Relaxed structures: PdPb2

Hydrostatic pressure was applied to PdPb2. The atoms and the lattice relaxed at each pressure.

PdPb2 (I4/mcm), at 2 GPa, relaxed in PBEsol (VASP):
{"group": "I4/mcm", "cell": {"a": 6.825, "c": 5.768}, "sites": [["Pb", "8h", 0.1622, 0.3378, 0], ["Pd", "4a", 0, 0, 0.25]]}
